Relaxed structures from a DFT study of interstitial F in Sc2O3 (Ia-3)

They can include metastable forms and reference structures, such as a clean host or a free molecule. Learned potentials proposed many of the starting structures, and made any amorphous part.

A periodic cell (FO48Sc32, charge -1), relaxed in r2SCAN:
81
Lattice="0 0 -9.8336 0 9.8336 0 9.8336 0 0" pbc="T T T"
Sc 9.819 0.019 -9.808
Sc 2.466 2.827 -9.807
Sc 4.912 4.915 -9.823
Sc 9.817 4.922 -9.82
Sc 7.367 7.045 -9.827
Sc 2.446 7.735 -9.83
O 3.538 1.302 -8.89
O 6.319 3.605 -8.878
O 1.383 6.219 -8.888
O 8.421 8.569 -8.883
O 6.235 0.837 -8.623
O 5.842 6.32 -8.551
O 3.956 8.444 -8.556
O 8.876 1.423 -8.504
O 0.94 3.541 -8.537
O 3.631 3.989 -8.425
O 8.538 5.88 -8.435
O 1.276 8.907 -8.433
Sc 4.983 2.418 -7.69
Sc 9.808 7.407 -7.719
Sc 2.801 0.022 -7.373
Sc 2.105 4.934 -7.371
Sc 6.991 4.953 -7.36
Sc 7.684 0.084 -7.315
Sc 0.015 2.467 -6.994
Sc 4.901 7.391 -7.025
O 1.297 0.937 -6.309
F 6.309 1.42 -6.32
O 8.513 3.981 -6.318
O 3.599 5.898 -6.302
O 6.212 8.812 -6.34
O 3.866 1.452 -6.212
O 5.752 3.733 -6.243
O 0.914 6.335 -6.198
O 8.885 8.478 -6.198
O 1.383 3.653 -5.842
O 6.302 6.245 -5.829
O 3.538 8.593 -5.848
O 8.615 1.342 -5.732
Sc 4.998 0.107 -5.001
Sc 7.319 2.791 -4.98
Sc 0.03 0.004 -4.9
Sc 2.447 2.127 -4.902
Sc 9.81 4.924 -4.912
Sc 4.898 4.97 -4.902
Sc 2.453 7.06 -4.917
Sc 7.368 7.741 -4.915
O 3.505 3.656 -3.961
O 8.43 6.213 -3.97
O 6.336 1.318 -3.871
O 1.414 8.552 -3.941
O 5.841 8.481 -3.654
O 0.957 1.405 -3.598
O 8.885 3.529 -3.63
O 3.941 6.355 -3.615
O 3.648 0.953 -3.537
O 6.197 3.991 -3.547
O 1.275 5.862 -3.521
O 8.552 8.895 -3.505
Sc 4.913 2.476 -2.804
Sc 9.828 7.383 -2.796
Sc 2.117 0.024 -2.452
Sc 7.024 0.008 -2.451
Sc 7.718 4.912 -2.467
Sc 2.797 4.933 -2.449
Sc 9.826 2.473 -2.105
Sc 4.915 7.392 -2.122
O 8.549 0.949 -1.381
O 1.282 3.994 -1.383
O 6.195 5.852 -1.399
O 3.611 8.88 -1.417
O 5.832 1.415 -1.302
O 3.971 3.536 -1.279
O 8.887 6.317 -1.283
O 0.92 8.458 -1.272
O 6.304 8.537 -0.965
O 1.395 1.302 -0.912
O 8.436 3.64 -0.941
O 3.521 6.21 -0.925
Sc 4.9 0.007 -0.035
Sc 7.36 2.097 -0.016

A periodic cell (FO48Sc32, atomic moments summing to 0.9 μB), relaxed in r2SCAN:
81
Lattice="0 0 -9.8336 0 9.8336 0 9.8336 0 0" pbc="T T T"
Sc 7.324 2.104 -9.827
Sc 2.397 2.777 -9.808
Sc 4.857 4.882 -9.79
Sc 7.334 6.995 -9.791
O 3.479 1.279 -8.885
O 6.249 3.592 -8.868
O 1.366 6.193 -8.915
O 8.391 8.538 -8.886
O 3.921 8.433 -8.552
O 8.845 1.379 -8.543
O 0.887 3.524 -8.545
O 5.778 6.3 -8.543
O 1.242 8.888 -8.45
O 6.153 0.917 -8.424
O 3.577 3.95 -8.399
O 8.51 5.844 -8.447
Sc 4.877 2.445 -7.697
Sc 9.778 7.383 -7.736
Sc 2.741 0.006 -7.38
Sc 2.082 4.909 -7.376
Sc 6.998 4.888 -7.397
Sc 7.67 9.802 -7.351
Sc 9.789 2.44 -7.035
Sc 4.871 7.377 -7.037
O 1.235 0.936 -6.292
O 8.511 3.946 -6.317
O 6.146 8.882 -6.278
O 3.908 1.415 -6.199
O 5.819 3.546 -6.165
O 3.595 5.881 -6.233
O 0.883 6.295 -6.247
O 8.856 8.43 -6.2
O 6.32 6.21 -6.01
O 8.382 1.275 -5.855
O 1.372 3.622 -5.878
O 3.449 8.565 -5.872
Sc 2.293 7.077 -5.018
Sc 4.848 0.034 -4.94
Sc 2.408 2.14 -4.902
Sc 7.346 2.786 -4.911
Sc 9.811 4.883 -4.923
Sc 5.007 4.986 -4.881
Sc 9.749 9.827 -4.908
Sc 7.273 7.639 -4.84
O 6.255 1.285 -3.978
O 8.545 6.208 -4.047
O 1.322 8.561 -3.985
O 3.508 3.719 -3.949
O 0.881 1.405 -3.625
O 8.85 3.535 -3.63
F 3.68 6.486 -3.595
O 5.703 8.541 -3.611
O 3.564 0.978 -3.525
O 6.186 3.892 -3.482
O 1.266 5.845 -3.549
O 6.042 6.308 -3.527
O 8.457 8.865 -3.507
Sc 4.857 2.455 -2.788
Sc 9.804 7.37 -2.819
Sc 2.067 0.004 -2.453
Sc 6.965 0.016 -2.458
Sc 7.661 4.994 -2.504
Sc 2.694 4.866 -2.412
Sc 9.753 2.455 -2.107
Sc 4.994 7.314 -2.045
O 8.486 0.933 -1.392
O 1.225 3.961 -1.39
O 3.589 8.899 -1.392
O 5.802 1.378 -1.276
O 3.894 3.49 -1.259
O 8.849 6.32 -1.304
O 0.901 8.443 -1.293
O 6.208 5.739 -1.201
O 3.505 6.183 -0.99
O 1.333 1.282 -0.932
O 8.386 3.627 -0.937
O 6.28 8.509 -0.942
Sc 9.77 4.908 -0.006
Sc 2.424 7.719 -0.027
Sc 4.86 9.821 0.001
Sc 9.778 9.822 -0.003

A periodic cell (FO96Sc64, charge -1), relaxed in r2SCAN:
161
Lattice="-9.8336 -9.8336 0 -9.8336 0 -9.8336 0 -9.8336 -9.8336" pbc="T T T"
Sc -19.576 -19.576 -19.575
O -11.206 -11.102 -18.725
O -13.818 -13.354 -18.38
F -18.286 -18.286 -18.286
O -16.066 -15.698 -18.263
Sc -12.651 -14.749 -17.212
Sc -11.959 -9.831 -17.211
Sc -14.757 -12.294 -16.856
Sc -9.771 -7.432 -16.894
O -15.698 -18.263 -16.066
O -16.042 -13.807 -16.141
O -13.472 -10.777 -16.145
O -13.808 -16.142 -16.042
O -10.793 -11.239 -16.026
O -8.521 -8.989 -15.968
O -18.263 -16.067 -15.698
O -13.361 -13.464 -15.689
O -11.21 -8.549 -15.688
Sc -12.294 -16.856 -14.757
Sc -14.755 -14.755 -14.755
Sc -9.835 -4.934 -14.762
Sc -17.212 -12.651 -14.749
Sc -12.302 -11.948 -14.745
Sc -9.853 -9.845 -14.714
Sc -7.387 -7.751 -14.728
O -13.354 -18.38 -13.817
O -16.142 -16.042 -13.808
O -11.227 -13.468 -13.825
O -8.442 -11.137 -13.787
O -13.354 -8.544 -13.823
O -10.776 -16.146 -13.472
O -15.69 -13.361 -13.463
O -13.825 -11.227 -13.468
O -10.769 -6.311 -13.46
O -13.463 -15.691 -13.361
O -18.38 -13.818 -13.354
O -8.544 -13.824 -13.354
O -6.203 -8.902 -13.357
O -8.904 -8.446 -13.412
O -11.135 -10.799 -13.333
Sc -14.749 -17.213 -12.65
Sc -9.834 -12.302 -12.641
Sc -16.855 -14.757 -12.294
Sc -11.948 -14.746 -12.302
Sc -12.641 -9.835 -12.302
Sc -7.728 -9.838 -12.283
Sc -2.795 -9.831 -12.283
Sc -11.942 -4.912 -12.294
Sc -9.831 -17.211 -11.958
Sc -14.745 -12.302 -11.948
Sc -4.912 -12.294 -11.942
Sc -9.833 -7.374 -11.928
O -11.102 -18.725 -11.205
O -8.548 -15.689 -11.21
O -13.468 -13.826 -11.227
O -16.026 -10.792 -11.239
O -6.201 -10.773 -11.23
O -11.118 -8.896 -11.227
O -8.543 -5.857 -11.225
O -10.799 -13.333 -11.135
O -18.725 -11.206 -11.101
O -8.897 -11.228 -11.118
O -13.786 -8.442 -11.136
O -3.985 -8.448 -11.133
O -5.85 -6.319 -11.122
O -10.769 -3.521 -11.118
O -11.238 -16.027 -10.793
O -16.145 -13.472 -10.776
O -6.31 -13.46 -10.769
O -13.333 -11.136 -10.799
O -3.52 -11.119 -10.77
O -8.437 -8.547 -10.756
O -11.23 -6.202 -10.773
Sc -9.845 -14.714 -9.853
Sc -7.432 -16.894 -9.771
Sc -4.934 -14.763 -9.835
Sc -12.302 -12.642 -9.834
Sc -17.211 -11.959 -9.831
Sc -7.374 -11.929 -9.833
Sc -14.714 -9.853 -9.845
Sc -9.833 -9.834 -9.833
Sc -4.922 -9.832 -9.835
Sc -12.282 -7.728 -9.837
Sc -2.477 -7.716 -9.848
Sc -7.375 -7.022 -9.833
Sc -9.835 -4.922 -9.831
Sc -4.919 -4.916 -9.832
Sc -12.284 -2.796 -9.83
O -15.968 -8.521 -8.988
O -8.446 -13.412 -8.903
O -11.228 -11.118 -8.897
O -6.32 -8.543 -8.896
O -13.357 -6.203 -8.902
O -3.532 -6.2 -8.894
O -8.44 -3.668 -8.903
O -8.988 -15.968 -8.521
O -13.824 -13.355 -8.543
O -15.689 -11.211 -8.549
O -5.856 -11.226 -8.543
O -10.756 -8.438 -8.546
O -1.07 -8.406 -8.53
O -8.896 -6.32 -8.543
O -11.137 -13.786 -8.441
O -8.547 -10.757 -8.438
O -13.412 -8.904 -8.445
O -3.668 -8.905 -8.44
O -6.208 -5.856 -8.438
O -11.134 -3.985 -8.448
O -8.531 -1.071 -8.406
Sc -14.729 -7.387 -7.751
Sc -9.837 -12.283 -7.728
Sc -4.919 -7.375 -7.725
Sc -9.848 -2.478 -7.715
Sc -7.751 -14.729 -7.387
Sc -16.894 -9.771 -7.432
Sc -11.929 -9.834 -7.373
Sc -7.022 -9.833 -7.375
Sc -7.726 -4.919 -7.374
Sc -2.8 -4.921 -7.371
Sc -9.832 -7.376 -7.022
Sc -4.932 -2.444 -7.024
O -13.459 -10.77 -6.31
O -8.543 -8.897 -6.32
O -11.122 -5.851 -6.319
O -1.279 -5.866 -6.318
O -6.205 -3.979 -6.309
O -8.902 -13.357 -6.203
O -10.773 -11.23 -6.201
O -5.856 -8.438 -6.208
O -3.979 -6.31 -6.204
O -8.895 -3.532 -6.199
O -6.318 -11.122 -5.851
O -11.225 -8.543 -5.856
O -8.438 -6.208 -5.856
O -3.523 -3.626 -5.856
O -6.318 -1.279 -5.867
Sc -12.294 -11.942 -4.912
Sc -14.762 -9.835 -4.933
Sc -9.832 -9.836 -4.922
Sc -4.916 -9.832 -4.919
Sc -7.375 -7.726 -4.918
Sc -2.443 -7.025 -4.931
Sc -9.832 -4.92 -4.916
Sc -4.914 -4.914 -4.914
Sc -7.371 -2.801 -4.92
O -8.448 -11.134 -3.985
O -6.31 -6.205 -3.979
O -1.388 -3.629 -3.978
O -8.904 -8.441 -3.668
O -5.856 -3.524 -3.626
O -3.979 -1.389 -3.629
O -11.118 -10.77 -3.52
O -6.199 -8.894 -3.531
O -3.626 -5.857 -3.523
Sc -9.83 -12.284 -2.795
Sc -4.92 -7.371 -2.8
Sc -7.715 -9.848 -2.477
Sc -7.024 -4.932 -2.443
O -3.629 -3.979 -1.388
O -5.866 -6.319 -1.279
O -8.406 -8.531 -1.07

A periodic cell (FO96Sc64, charge +1), relaxed in r2SCAN:
161
Lattice="-9.8336 -9.8336 0 -9.8336 0 -9.8336 0 -9.8336 -9.8336" pbc="T T T"
O -11.225 -11.134 -18.721
O -13.822 -13.377 -18.353
O -16.047 -15.707 -18.263
Sc -12.636 -14.756 -17.187
Sc -11.941 -9.841 -17.206
Sc -9.837 -7.388 -16.87
Sc -14.746 -12.296 -16.838
O -15.737 -18.218 -16.075
O -16.035 -13.82 -16.139
O -13.452 -10.775 -16.134
O -8.556 -8.901 -16.145
O -13.797 -16.162 -16.034
O -10.763 -11.23 -16.034
O -18.271 -16.046 -15.7
O -13.345 -13.471 -15.671
O -11.227 -8.55 -15.692
Sc -14.773 -19.532 -14.873
Sc -12.271 -16.862 -14.743
Sc -19.633 -14.773 -14.745
Sc -14.745 -14.762 -14.743
Sc -17.196 -12.647 -14.747
Sc -12.282 -11.945 -14.743
Sc -14.735 -9.829 -14.741
Sc -9.838 -9.828 -14.746
Sc -7.402 -7.711 -14.738
O -13.324 -18.406 -13.828
O -16.14 -16.037 -13.808
O -11.197 -13.466 -13.808
O -8.429 -11.109 -13.812
O -13.34 -8.533 -13.8
O -10.749 -16.142 -13.459
O -15.671 -13.36 -13.461
O -13.8 -11.221 -13.458
O -8.902 -8.438 -13.455
O -10.765 -6.313 -13.453
O -13.449 -15.708 -13.351
O -18.356 -13.812 -13.354
O -8.475 -13.787 -13.373
O -6.214 -8.868 -13.381
O -11.111 -10.777 -13.347
O -4.637 -10.914 -13.207
Sc -14.739 -17.222 -12.636
Sc -9.821 -12.289 -12.637
Sc -16.841 -14.751 -12.29
Sc -11.932 -14.756 -12.292
Sc -2.819 -9.902 -12.301
Sc -12.63 -9.832 -12.287
Sc -7.709 -9.824 -12.28
Sc -11.932 -4.901 -12.281
Sc -9.856 -17.243 -11.943
Sc -14.738 -12.292 -11.945
Sc -9.824 -7.369 -11.93
Sc -4.918 -12.301 -11.72
O -11.15 -18.771 -11.247
O -8.56 -15.716 -11.234
O -13.448 -13.812 -11.234
O -16.026 -10.769 -11.23
O -11.113 -8.888 -11.22
O -8.534 -5.848 -11.221
O -10.753 -13.372 -11.124
O -18.716 -11.231 -11.125
O -8.904 -11.222 -11.121
O -6.258 -10.756 -11.124
O -3.982 -8.474 -11.129
O -13.799 -8.432 -11.111
O -5.84 -6.319 -11.116
O -10.773 -3.511 -11.124
O -11.23 -16.06 -10.775
O -16.131 -13.461 -10.77
O -6.34 -13.492 -10.789
O -13.345 -11.12 -10.774
O -8.428 -8.536 -10.767
O -11.22 -6.198 -10.765
O -3.547 -11.14 -10.682
Sc -7.387 -16.887 -9.819
Sc -9.844 -14.768 -9.829
Sc -14.738 -14.746 -9.84
Sc -12.282 -12.639 -9.844
Sc -17.196 -11.944 -9.839
Sc -7.397 -11.932 -9.804
Sc -14.738 -9.84 -9.836
Sc -9.826 -9.827 -9.836
Sc -4.935 -9.817 -9.799
Sc -2.469 -7.75 -9.846
Sc -12.277 -7.724 -9.829
Sc -7.368 -7.015 -9.829
Sc -14.752 -4.953 -9.798
Sc -9.82 -4.911 -9.834
Sc -12.281 -2.841 -9.797
O -8.437 -13.483 -8.901
O -11.22 -11.121 -8.899
O -16.138 -8.555 -8.911
O -6.316 -8.532 -8.869
O -13.353 -6.215 -8.885
O -3.52 -6.218 -8.907
O -8.429 -3.623 -8.887
O -8.897 -16.156 -8.55
O -13.801 -13.354 -8.554
O -0.943 -8.452 -8.558
O -15.678 -11.229 -8.545
O -5.856 -11.237 -8.516
O -10.76 -8.434 -8.539
O -8.88 -6.295 -8.539
O -8.547 -0.94 -8.451
O -11.112 -13.815 -8.45
O -8.534 -10.769 -8.439
O -13.459 -8.91 -8.418
O -3.63 -8.893 -8.428
O -6.189 -5.836 -8.427
O -11.114 -3.988 -8.428
Sc -9.804 -12.301 -7.755
Sc -14.744 -7.366 -7.74
Sc -4.916 -7.382 -7.731
Sc -9.836 -2.452 -7.734
Sc -7.724 -14.757 -7.37
Sc -16.882 -9.825 -7.407
Sc -11.917 -9.817 -7.378
Sc -7.014 -9.834 -7.354
Sc -7.704 -4.91 -7.378
Sc -2.782 -4.941 -7.416
Sc -9.814 -7.362 -7.022
Sc -4.895 -2.45 -7.022
O -10.687 -11.197 -6.256
O -8.517 -8.866 -6.309
O -1.277 -5.863 -6.313
O -11.101 -5.845 -6.296
O -6.185 -3.952 -6.251
O -8.892 -13.363 -6.209
O -13.422 -10.793 -6.223
O -5.835 -8.431 -6.192
O -3.963 -6.324 -6.208
O -8.883 -3.499 -6.205
O -11.203 -8.536 -5.862
O -8.415 -6.184 -5.852
O -3.482 -3.662 -5.909
O -6.307 -1.259 -5.891
O -6.298 -11.117 -5.835
Sc -12.112 -12.033 -5.056
Sc -4.843 -4.978 -4.983
Sc -7.433 -2.756 -4.983
Sc -9.799 -9.809 -4.917
Sc -7.351 -7.706 -4.914
Sc -2.423 -7.032 -4.907
Sc -9.818 -4.92 -4.907
O -8.416 -11.116 -3.975
O -6.286 -6.152 -3.971
O -1.334 -3.65 -3.992
O -11.091 -10.755 -3.581
O -8.871 -8.425 -3.628
F -5.832 -3.502 -3.606
O -6.188 -8.866 -3.513
O -3.616 -5.831 -3.534
O -3.572 -2.091 -3.435
Sc -9.809 -12.283 -2.814
Sc -4.895 -7.369 -2.798
Sc -7.709 -9.83 -2.457
Sc -7.079 -4.99 -2.409
O -5.871 -6.335 -1.275
O -3.625 -4.042 -1.316
O -8.459 -8.556 -0.936
Sc -0.01 -0.018 -0.009

A periodic cell (FO96Sc64, charge +3), relaxed in r2SCAN:
161
Lattice="-9.8336 -9.8336 0 -9.8336 0 -9.8336 0 -9.8336 -9.8336" pbc="T T T"
O -11.242 -11.119 -18.692
O -13.822 -13.36 -18.383
O -16.038 -15.687 -18.282
Sc -12.651 -14.742 -17.211
Sc -11.969 -9.819 -17.218
Sc -14.784 -12.292 -16.884
Sc -9.841 -7.351 -16.863
O -13.485 -10.779 -16.156
O -15.654 -18.277 -16.062
O -16.04 -13.808 -16.147
O -8.515 -8.892 -16.122
O -13.823 -16.128 -16.049
O -10.785 -11.227 -15.973
O -18.259 -16.045 -15.696
O -13.357 -13.458 -15.696
O -11.192 -8.573 -15.647
Sc -9.749 -9.866 -14.915
Sc -12.295 -16.854 -14.766
Sc -9.847 -14.734 -14.776
Sc -17.226 -12.638 -14.756
Sc -12.385 -11.983 -14.804
Sc -7.233 -7.662 -14.846
Sc -14.753 -14.744 -14.749
O -13.352 -18.374 -13.817
O -16.125 -16.023 -13.819
O -11.206 -13.344 -13.772
O -8.483 -11.066 -13.779
O -13.441 -8.546 -13.848
O -10.779 -16.099 -13.479
O -15.696 -13.35 -13.463
O -13.864 -11.241 -13.487
F -8.79 -8.297 -13.521
O -10.736 -6.339 -13.459
O -13.457 -15.676 -13.365
O -18.382 -13.819 -13.361
O -8.518 -13.828 -13.372
O -6.224 -8.875 -13.385
O -11.17 -10.855 -13.065
O -10.912 -9.427 -12.867
Sc -14.728 -17.2 -12.636
Sc -9.707 -12.412 -12.555
Sc -16.841 -14.723 -12.302
Sc -11.947 -14.739 -12.289
Sc -7.634 -9.874 -12.251
Sc -12.971 -9.844 -12.301
Sc -2.797 -9.833 -12.298
Sc -11.951 -4.909 -12.308
Sc -9.845 -17.2 -11.956
Sc -4.888 -12.307 -11.96
Sc -14.795 -12.321 -11.917
Sc -9.764 -7.201 -11.905
O -11.031 -9.099 -11.44
O -11.126 -18.723 -11.224
O -8.548 -15.681 -11.23
O -13.465 -13.802 -11.227
O -16.057 -10.758 -11.228
O -6.18 -10.784 -11.235
O -8.533 -5.804 -11.217
O -10.755 -13.372 -11.1
O -18.753 -11.227 -11.116
O -8.836 -11.242 -11.097
O -13.817 -8.421 -11.117
O -3.98 -8.441 -11.125
O -5.857 -6.299 -11.131
O -10.782 -3.548 -11.119
O -8.452 -8.527 -10.865
O -11.239 -16.035 -10.784
O -16.157 -13.456 -10.766
O -6.301 -13.467 -10.784
O -13.418 -11.123 -10.751
O -3.512 -11.125 -10.781
O -11.202 -6.283 -10.79
Sc -7.39 -16.861 -9.845
Sc -9.842 -14.774 -9.82
Sc -4.935 -14.736 -9.844
Sc -12.297 -12.643 -9.833
Sc -7.334 -11.983 -9.807
Sc -17.238 -11.936 -9.842
Sc -9.723 -9.896 -9.761
Sc -14.802 -9.844 -9.797
Sc -4.894 -9.831 -9.833
Sc -0.014 -9.821 -9.832
Sc -12.385 -7.669 -9.781
Sc -2.462 -7.716 -9.84
Sc -7.347 -7.015 -9.832
Sc -9.839 -4.887 -9.801
Sc -4.912 -4.916 -9.829
Sc -12.298 -2.804 -9.832
O -8.438 -13.472 -8.894
O -11.197 -11.119 -8.935
O -16.164 -8.546 -8.887
O -6.322 -8.546 -8.922
O -13.356 -6.194 -8.9
O -3.532 -6.202 -8.898
O -8.46 -3.621 -8.889
O -10.784 -8.442 -8.684
O -5.851 -11.22 -8.554
O -8.894 -6.313 -8.564
O -8.896 -16.154 -8.542
O -13.812 -13.353 -8.548
O -15.707 -11.233 -8.543
O -0.955 -8.433 -8.526
O -11.132 -13.814 -8.435
O -8.529 -10.793 -8.425
O -13.481 -8.879 -8.443
O -3.638 -8.89 -8.435
O -6.21 -5.85 -8.444
O -11.129 -3.974 -8.435
O -8.559 -0.933 -8.421
Sc -9.846 -12.324 -7.72
Sc -14.767 -7.359 -7.73
Sc -4.922 -7.363 -7.731
Sc -9.838 -2.46 -7.724
Sc -7.719 -14.748 -7.384
Sc -16.846 -9.857 -7.392
Sc -11.951 -9.846 -7.403
Sc -7.028 -9.813 -7.382
Sc -7.726 -4.913 -7.375
Sc -2.815 -4.923 -7.377
Sc -9.845 -7.365 -7.059
Sc -4.912 -2.469 -7.029
O -13.462 -10.776 -6.332
O -8.568 -8.88 -6.344
O -1.293 -5.874 -6.304
O -11.13 -5.839 -6.325
O -6.212 -3.974 -6.308
O -8.903 -13.368 -6.208
O -10.783 -11.229 -6.229
O -5.886 -8.426 -6.223
O -3.975 -6.323 -6.206
O -8.892 -3.498 -6.202
O -6.341 -11.118 -5.883
O -11.244 -8.537 -5.924
O -8.472 -6.193 -5.87
O -3.527 -3.634 -5.862
O -6.315 -1.282 -5.847
Sc -4.987 -9.819 -4.969
Sc -9.83 -14.744 -4.926
Sc -12.288 -11.947 -4.931
Sc -14.723 -9.847 -4.918
Sc -9.848 -9.835 -4.938
Sc -7.415 -7.716 -4.927
Sc -2.47 -7.039 -4.919
Sc -4.913 -4.914 -4.93
Sc -7.354 -2.805 -4.929
O -8.458 -11.123 -3.987
O -6.32 -6.203 -3.995
O -1.401 -3.645 -3.981
O -8.926 -8.436 -3.649
O -5.851 -3.524 -3.635
O -3.975 -1.395 -3.641
O -11.125 -10.776 -3.541
O -6.235 -8.895 -3.534
O -3.62 -5.867 -3.534
Sc -9.842 -12.292 -2.811
Sc -4.963 -7.345 -2.844
Sc -7.754 -9.83 -2.467
Sc -7.012 -4.932 -2.462
O -3.624 -3.993 -1.397
O -5.855 -6.314 -1.295
O -8.457 -8.54 -0.946

A periodic cell (FO96Sc64, atomic moments summing to 0.9 μB), relaxed in r2SCAN:
161
Lattice="-9.8336 -9.8336 0 -9.8336 0 -9.8336 0 -9.8336 -9.8336" pbc="T T T"
Sc -14.761 -14.777 -19.61
O -11.226 -11.119 -18.717
O -13.821 -13.363 -18.32
O -16.047 -15.72 -18.241
Sc -12.645 -14.755 -17.185
Sc -11.94 -9.831 -17.204
Sc -9.825 -7.378 -16.869
Sc -14.745 -12.284 -16.835
O -16.028 -13.808 -16.138
O -13.456 -10.762 -16.132
O -8.551 -8.903 -16.144
O -15.705 -18.263 -16.048
O -13.809 -16.151 -16.026
O -10.764 -11.226 -16.034
O -18.243 -16.051 -15.715
O -13.349 -13.461 -15.664
O -11.227 -8.545 -15.693
Sc -14.77 -19.642 -14.78
Sc -19.616 -14.765 -14.761
Sc -12.292 -16.864 -14.747
Sc -14.745 -14.754 -14.743
Sc -9.85 -14.76 -14.745
Sc -17.191 -12.64 -14.749
Sc -12.292 -11.933 -14.742
Sc -9.845 -9.816 -14.741
Sc -7.381 -7.726 -14.748
O -13.36 -18.375 -13.815
O -16.14 -16.041 -13.809
O -11.233 -13.46 -13.81
O -8.462 -11.107 -13.816
O -13.35 -8.544 -13.812
O -10.772 -16.147 -13.46
O -15.664 -13.355 -13.462
O -13.815 -11.211 -13.46
O -8.9 -8.432 -13.459
O -10.758 -6.288 -13.463
O -18.325 -13.814 -13.359
O -8.568 -13.812 -13.375
O -6.214 -8.887 -13.362
O -13.459 -15.699 -13.35
O -11.126 -10.768 -13.349
Sc -14.754 -17.214 -12.642
Sc -9.842 -12.289 -12.638
Sc -16.839 -14.75 -12.291
Sc -11.941 -14.752 -12.292
Sc -12.639 -9.819 -12.289
Sc -7.713 -9.833 -12.282
Sc -2.813 -9.825 -12.295
Sc -11.951 -4.825 -12.335
Sc -9.85 -17.224 -11.942
Sc -14.742 -12.284 -11.945
Sc -4.786 -12.348 -11.874
Sc -9.837 -7.354 -11.938
O -11.128 -18.733 -11.231
O -8.562 -15.701 -11.229
O -13.455 -13.808 -11.247
O -16.031 -10.761 -11.24
O -6.189 -10.773 -11.219
O -11.115 -8.885 -11.223
O -8.533 -5.849 -11.221
O -10.766 -13.359 -11.127
O -18.717 -11.218 -11.125
O -8.886 -11.227 -11.124
O -3.978 -8.454 -11.12
O -13.806 -8.428 -11.114
O -5.848 -6.319 -11.117
O -10.764 -3.5 -11.133
O -11.231 -16.042 -10.769
O -16.137 -13.457 -10.777
O -6.28 -13.476 -10.813
O -3.501 -11.153 -10.766
O -13.347 -11.114 -10.778
O -8.43 -8.541 -10.769
O -11.224 -6.187 -10.779
Sc -7.384 -16.877 -9.814
Sc -14.742 -14.746 -9.848
Sc -9.84 -14.745 -9.828
Sc -12.287 -12.632 -9.846
Sc -17.205 -11.94 -9.846
Sc -7.357 -11.938 -9.844
Sc -14.739 -9.831 -9.838
Sc -9.828 -9.829 -9.831
Sc -4.924 -9.837 -9.828
Sc -12.278 -7.712 -9.831
Sc -2.462 -7.734 -9.832
Sc -7.37 -7.021 -9.83
Sc -9.831 -4.918 -9.844
Sc -12.278 -2.84 -9.781
O -8.424 -13.465 -8.915
O -11.22 -11.12 -8.895
O -16.14 -8.551 -8.904
O -6.3 -8.536 -8.882
O -13.354 -6.22 -8.862
O -3.528 -6.217 -8.906
O -8.428 -3.626 -8.892
O -8.902 -16.141 -8.553
O -13.819 -13.35 -8.603
O -15.693 -11.223 -8.561
O -0.937 -8.443 -8.55
O -11.106 -13.803 -8.458
O -5.848 -11.227 -8.537
O -10.764 -8.44 -8.538
O -8.884 -6.303 -8.536
O -8.533 -10.77 -8.44
O -13.457 -8.909 -8.436
O -3.628 -8.893 -8.43
O -6.192 -5.84 -8.428
O -11.114 -3.987 -8.428
O -8.547 -0.937 -8.448
Sc -9.826 -12.283 -7.718
Sc -14.738 -7.39 -7.718
Sc -4.909 -7.363 -7.71
Sc -9.84 -2.45 -7.743
Sc -7.717 -14.744 -7.378
Sc -11.942 -9.853 -7.357
Sc -16.867 -9.824 -7.392
Sc -7.021 -9.826 -7.364
Sc -7.704 -4.918 -7.371
Sc -2.776 -4.931 -7.423
Sc -4.909 -2.452 -7.059
Sc -9.828 -7.38 -7.02
O -13.472 -10.78 -6.291
O -8.535 -8.884 -6.295
O -11.12 -5.864 -6.305
O -1.264 -5.865 -6.324
O -8.864 -13.353 -6.218
O -10.776 -11.24 -6.196
O -5.851 -8.415 -6.192
O -3.96 -6.276 -6.179
O -6.191 -3.949 -6.233
O -8.926 -3.529 -6.23
O -3.462 -3.613 -6.04
O -11.224 -8.55 -5.851
O -6.336 -1.276 -5.881
O -6.305 -11.105 -5.844
O -8.432 -6.19 -5.85
Sc -7.5 -2.749 -5.016
Sc -12.332 -12.025 -4.858
Sc -9.845 -9.846 -4.918
Sc -4.912 -9.816 -4.908
Sc -7.361 -7.685 -4.906
Sc -2.428 -7.028 -4.913
Sc -4.771 -4.838 -4.893
O -8.432 -11.112 -3.979
O -6.275 -6.1 -3.956
O -1.229 -3.618 -4.049
O -8.893 -8.429 -3.629
F -6.129 -3.337 -3.582
O -4.077 -1.298 -3.614
O -11.149 -10.792 -3.517
O -6.207 -8.853 -3.518
O -3.591 -5.927 -3.489
O -3.749 -3.517 -3.538
Sc -9.801 -12.294 -2.826
Sc -4.917 -7.362 -2.789
Sc -7.723 -9.822 -2.461
Sc -7.096 -4.954 -2.413
O -5.886 -6.323 -1.265
O -3.574 -4.087 -1.181
O -8.45 -8.545 -0.935
Sc -0.003 -0.007 -0.006
